Relaxed structures: Ba2Mg2Sb3

One point defect at a time was put into Ba2Mg2Sb3: Mg vacancy (site 1 of 2); Mg interstitial; H interstitial. The perfect cell has 28 atoms. Its lattice was held, and the atoms relaxed.

Ba2Mg2Sb3 (P-1), relaxed in r2SCAN:
{"group": "P-1", "cell": {"a": 4.838, "b": 9.453, "c": 11.269, "alpha": 81.09, "beta": 77.61, "gamma": 75.18}, "sites": [["Ba", "2i", 0.1089, 0.2378, 0.5442], ["Ba", "2i", 0.2328, 0.3692, 0.1653], ["Mg", "2i", 0.085, 0.9821, 0.8479], ["Mg", "2i", 0.464, 0.2566, 0.8153], ["Sb", "2i", 0.1105, 0.7385, 0.0405], ["Sb", "2i", 0.3472, 0.0058, 0.2997], ["Sb", "2i", 0.4255, 0.5213, 0.6271]]}

Ba2Mg2Sb3 (P-1), relaxed in PBEsol:
{"group": "P-1", "cell": {"a": 4.797, "b": 9.303, "c": 11.098, "alpha": 81.49, "beta": 77.52, "gamma": 75.06}, "sites": [["Ba", "2i", 0.1062, 0.2399, 0.5477], ["Ba", "2i", 0.2332, 0.3681, 0.1655], ["Mg", "2i", 0.0864, 0.9812, 0.8461], ["Mg", "2i", 0.4623, 0.2605, 0.8148], ["Sb", "2i", 0.113, 0.735, 0.0391], ["Sb", "2i", 0.3448, 0.006, 0.3043], ["Sb", "2i", 0.4226, 0.5268, 0.6273]]}

A neutral Mg vacancy (site 1 of 2) in Ba2Mg2Sb3 (P-1), 28-atom cell, spin-polarized, relaxed in r2SCAN:
27
Lattice="9.1388 -2.4187 0.0175 -0.0003 -9.6759 -0.0003 -1.1453 2.4187 -10.9468" pbc="T T T"
Sb 5.623 -4.842 -10.512
Sb 5.601 -0.001 -10.42
Mg -0.828 -2.421 -9.358
Ba 2.337 -4.883 -9.195
Ba 2.327 0.052 -9.188
Mg 5.943 -7.26 -8.952
Mg 5.948 -2.421 -8.945
Sb -0.732 -4.648 -7.595
Sb -0.727 -0.199 -7.586
Sb 3.676 -7.258 -6.851
Sb 3.684 -2.416 -6.884
Ba 6.455 -9.678 -6.084
Ba 6.314 -4.837 -5.868
Ba 1.6 -4.817 -4.96
Ba 1.622 -0.021 -4.929
Sb 4.326 -7.279 -4.107
Sb 4.309 -2.396 -4.128
Sb 8.732 -9.698 -3.271
Sb 8.712 -4.81 -3.214
Mg 2.126 -7.286 -2.034
Mg 2.117 -2.386 -2.012
Ba 5.613 -9.717 -1.79
Mg 8.769 -7.263 -1.679
Ba 5.585 -4.798 -1.734
Mg 8.843 -2.414 -1.449
Sb 2.4 -9.667 -0.515
Sb 2.327 -4.841 -0.491

A neutral Mg vacancy (site 1 of 2) in Ba2Mg2Sb3 (P-1), 28-atom cell, spin-polarized, relaxed in PBEsol:
27
Lattice="8.9887 -2.3986 -0.0194 -0.0002 -9.595 -0.0002 -1.0826 2.3985 -10.7812" pbc="T T T"
Sb 5.543 -4.799 -10.386
Sb 5.511 0.001 -10.322
Mg -0.76 -2.4 -9.16
Ba 2.339 -4.841 -9.051
Ba 2.323 0.048 -9.044
Mg 5.856 -7.204 -8.835
Mg 5.86 -2.392 -8.829
Sb -0.68 -4.662 -7.441
Sb -0.676 -0.145 -7.432
Sb 3.607 -7.201 -6.772
Sb 3.602 -2.398 -6.809
Ba 6.338 -9.6 -6.04
Ba 6.226 -4.796 -5.858
Ba 1.626 -4.784 -4.868
Ba 1.648 -0.014 -4.842
Sb 4.322 -7.213 -4.055
Sb 4.306 -2.375 -4.08
Sb 8.588 -9.619 -3.302
Sb 8.577 -4.773 -3.262
Mg 2.127 -7.223 -2.009
Mg 2.129 -2.369 -1.998
Ba 5.521 -9.626 -1.79
Ba 5.501 -4.765 -1.75
Mg 8.624 -7.203 -1.699
Mg 8.683 -2.394 -1.508
Sb 2.365 -9.589 -0.482
Sb 2.322 -4.8 -0.465

A neutral Mg interstitial in Ba2Mg2Sb3 (P-1), 28-atom cell, relaxed in r2SCAN:
29
Lattice="9.1388 -2.4187 0.0175 -0.0003 -9.6759 -0.0003 -1.1453 2.4187 -10.9468" pbc="T T T"
Sb 5.705 0.065 -10.541
Sb 5.785 -4.894 -10.448
Mg -0.864 -7.206 -9.39
Ba 2.436 -4.818 -9.175
Mg -0.744 -2.46 -9.241
Ba 2.439 -0.042 -9.218
Mg 5.815 -2.386 -9.013
Mg 5.85 -7.286 -8.908
Sb -0.726 0.072 -7.639
Sb 8.339 -7.302 -7.498
Sb 3.676 -2.433 -7.233
Sb 3.416 -7.26 -6.778
Mg 0.414 -7.259 -6.442
Ba 5.964 -9.843 -5.923
Ba 6.228 -4.68 -5.854
Ba 1.951 -4.516 -4.867
Ba 1.918 -0.327 -4.869
Sb 4.319 -7.236 -4.071
Sb -0.332 -7.258 -3.568
Sb 4.398 -2.434 -3.614
Sb 8.745 -4.846 -3.239
Mg 2.115 -7.26 -2.094
Ba 5.589 -9.642 -1.771
Mg 2.182 -2.42 -1.85
Mg 8.803 -2.394 -1.768
Mg 8.832 -7.281 -1.73
Ba 5.586 -4.857 -1.7
Sb 2.302 -9.607 -0.455
Sb 2.274 -4.91 -0.44

A neutral Mg interstitial in Ba2Mg2Sb3 (P-1), 28-atom cell, relaxed in PBEsol:
29
Lattice="8.9887 -2.3986 -0.0194 -0.0002 -9.595 -0.0002 -1.0826 2.3985 -10.7812" pbc="T T T"
Sb 5.597 0.057 -10.413
Sb 5.686 -4.846 -10.324
Mg -0.814 -7.154 -9.244
Mg -0.685 -2.433 -9.1
Ba 2.43 -4.772 -9.02
Ba 2.425 -0.043 -9.048
Mg 5.716 -2.368 -8.888
Mg 5.74 -7.223 -8.79
Sb -0.686 0.047 -7.487
Sb 8.242 -7.22 -7.396
Sb 3.614 -2.413 -7.049
Sb 3.406 -7.193 -6.709
Mg 0.472 -7.2 -6.37
Ba 5.924 -9.717 -5.907
Ba 6.153 -4.676 -5.844
Ba 1.916 -4.526 -4.756
Ba 1.898 -0.28 -4.76
Sb 4.32 -7.179 -4.009
Sb 4.378 -2.414 -3.67
Sb -0.331 -7.195 -3.531
Sb 8.601 -4.804 -3.271
Mg 2.121 -7.202 -2.064
Mg 2.181 -2.399 -1.853
Ba 5.497 -9.565 -1.789
Mg 8.644 -2.375 -1.785
Mg 8.674 -7.219 -1.747
Ba 5.5 -4.817 -1.73
Sb 2.308 -9.538 -0.445
Sb 2.282 -4.859 -0.442

A neutral H interstitial in Ba2Mg2Sb3 (P-1), 28-atom cell, spin-polarized, relaxed in r2SCAN:
29
Lattice="9.1388 -2.4187 0.0175 -0.0003 -9.6759 -0.0003 -1.1453 2.4187 -10.9468" pbc="T T T"
Sb 5.607 -4.781 -10.4
Sb 5.578 -0.002 -10.434
Mg -0.882 -7.251 -9.205
Mg -0.868 -2.373 -9.19
Ba 2.342 -4.819 -9.119
Ba 2.302 0.018 -9.146
Mg 5.862 -7.242 -8.966
Mg 5.808 -2.376 -8.815
Sb 8.343 -7.235 -7.58
Sb 8.331 -2.386 -7.534
Sb 3.647 -7.337 -6.986
H 3.586 -5.578 -6.789
Sb 3.588 -2.322 -6.788
Ba 6.285 -4.827 -5.86
Ba 6.325 -9.617 -5.814
Ba 1.591 -4.813 -4.883
Ba 1.585 0.051 -4.868
Sb 4.269 -2.402 -4.005
Sb 4.226 -7.244 -3.891
Sb 8.664 -9.636 -3.173
Sb 8.667 -4.815 -3.22
Mg 2.05 -2.389 -1.962
Mg 2.078 -7.23 -1.929
Ba 5.479 -9.623 -1.71
Ba 5.492 -4.836 -1.732
Mg 8.718 -7.216 -1.576
Mg 8.708 -2.399 -1.59
Sb 2.227 -9.661 -0.385
Sb 2.249 -4.798 -0.376

A neutral H interstitial in Ba2Mg2Sb3 (P-1), 28-atom cell, spin-polarized, relaxed in PBEsol (doubtful):
29
Lattice="8.9887 -2.3986 -0.0194 -0.0002 -9.595 -0.0002 -1.0826 2.3985 -10.7812" pbc="T T T"
Sb 5.507 -4.758 -10.286
Sb 5.495 0.011 -10.313
Mg -0.807 -7.179 -9.057
Mg -0.8 -2.368 -9.049
Ba 2.323 0.02 -8.983
Ba 2.355 -4.77 -8.934
Mg 5.757 -7.187 -8.813
Mg 5.707 -2.361 -8.727
Sb 8.236 -7.172 -7.452
Sb 8.234 -2.374 -7.443
Sb 3.533 -7.289 -6.767
H 3.514 -5.396 -6.678
Sb 3.506 -2.325 -6.712
Ba 6.166 -4.772 -5.861
Ba 6.233 -9.573 -5.822
Ba 1.604 -4.761 -4.796
Ba 1.569 0.018 -4.777
Sb 4.261 -2.369 -3.964
Sb 4.238 -7.188 -3.942
Sb 8.533 -9.562 -3.216
Sb 8.523 -4.78 -3.237
Mg 2.072 -7.176 -1.921
Mg 2.065 -2.375 -1.935
Ba 5.413 -9.561 -1.728
Ba 5.416 -4.782 -1.745
Mg 8.58 -7.167 -1.605
Mg 8.575 -2.378 -1.615
Sb 2.254 -9.574 -0.377
Sb 2.262 -4.775 -0.376
